Tetragonal Ca4SnAs from first principles

This crystal was built from Ca4SbAs (I4mm; itself made from Ca2Sb by substitution) by replacing Sb by Sn.

We optimised the atoms and lattice with plane-wave r2SCAN in VASP, keeping the symmetry. For comparison we relaxed it with PBEsol (VASP) and the machine-learned potential MACE-MPA-0.

Computing times, on virtual CPUs of a shared server
Method | k-points | Work | Runs | Total CPU time
r2SCAN (VASP) | 9×9×9 | 3 cells of 6 atoms, relaxed | 26 | 1.9 h
PBEsol (VASP) | 9×9×9 | 3 cells of 6 atoms, relaxed | 21 | 31 min
r2SCAN+rVV10 (VASP) | 9×9×9 | 3 cells of 6 atoms, fixed geometry | 14 | 91 min
MACE-MPA-0 | n/a | 3 cells of 6 atoms, relaxed, with phonons and elastic constants | 133 | 1.2 min
This crystal was computed as one of a series. A total includes any relaxation, mostly from another method's geometry, and further runs for band edges, spin states, other properties or references, whose cells and meshes can differ.

The density of states is a broadened average over interpolated bands, and can be 20% or more from the value at the Fermi level itself.

The crystal is tetragonal, I4mm (No. 107), with a = 4.628 Å, c = 16.656 Å. Its sites are Ca 2a (0, 0, 0.8150), 4b (0, 1/2, 0.0060), 2a (0, 0, 0.1769); As 2a (0, 0, 0.6308); Sn 2a (0, 0, 0.3654).

Formation energy (eV/atom): r2SCAN gives −0.832, PBEsol gives −0.735, MACE-MPA-0 gives −0.730
Volume per atom (Å³): r2SCAN gives 29.74, PBEsol gives 28.75, MACE-MPA-0 gives 30.31
Bulk modulus (GPa): MACE-MPA-0 gives 36
Density of states at E_F (states/eV per atom): r2SCAN gives 0.89, PBEsol gives 0.89
Highest phonon at Γ (cm⁻¹): MACE-MPA-0 gives 212

It has no band gap in r2SCAN, and the states at the Fermi level are mainly Ca d and Sn p.

At 0 K, MACE-MPA-0 finds no imaginary vibration in a supercell of 48 atoms.